Computed properties of Au6AgBi5In4 (Fmmm)

This crystal was modelled from Au3Ag3In2 (Pmmm) by replacing 83.3% of the Ag by Bi in an ordered pattern.

Method
PBEsol: plane-wave DFT (our DFT code), gave the structure
HSE06: hybrid DFT (our DFT code), relaxed for itself
PET-OMat-S: machine-learned potential, relaxed for itself

Computing times, on virtual CPUs of a shared AMD EPYC server
Method | k-points | One run
PBEsol (our DFT code) | 6×6×6 | 76 s on 2 CPUs
r2SCAN (VASP) | 6×6×6 | not given
HSE06 (our DFT code) | 6×6×6 | 65 s on 16 CPUs
HISS (our DFT code) | 6×6×6 | 72 s on 16 CPUs
PET-OMat-S | n/a | under 1 s on 1 CPU
One run is the wall time to compute the 16-atom cell from scratch, at fixed geometry with those k-points, plus any analysis of its bands, orbitals and charges, which differs between methods.

A machine-learned potential finds that this structure, once disturbed, distorts and gains at least 83 meV per atom. HSE06 tends to make a metal's bands too wide and its moments too large, so a GGA is often nearer to measurement. The density of states is a broadened average over interpolated bands, and can be 20% or more from the value at the Fermi level itself.

Structure
The crystal is orthorhombic (Fmmm). Its primitive cell in extended XYZ format, in Å:
16
Lattice="-4.6346 4.6914 0 -4.6346 -4.6914 0 4.6346 0 8.3026" pbc="T T T"
Ag 0 0 0
Bi -4.635 0 0
Bi -7.106 0 2.171
Bi -2.163 0 2.171
Bi 2.471 0 6.131
Bi -2.471 0 6.131
In -4.635 -2.342 2.22
In -4.635 2.342 2.22
In 0 2.342 6.082
In 0 -2.342 6.082
Au 0 0 4.303
Au -4.635 0 4
Au -2.317 -2.346 0
Au -2.317 2.346 0
Au -2.317 -2.346 4.151
Au -2.317 2.346 4.151

Properties
Property | PBEsol | HSE06 | PET-OMat-S
Formation energy (eV/atom) | 0.037 | 0.053 | 0.032
Volume per atom (Å³) | 22.56 | 23.36 | 24.01
Density of states within 0.4 eV of E_F (states/eV per atom) | 0.38 | 0.32 | n/a

It has no band gap in PBEsol. It has none in HSE06 or HISS either.

Stability
At 0 K, PBEsol finds it unstable, with imaginary vibration at the zone centre (down to 45i cm⁻¹). In PBEsol it is unstable against its elements.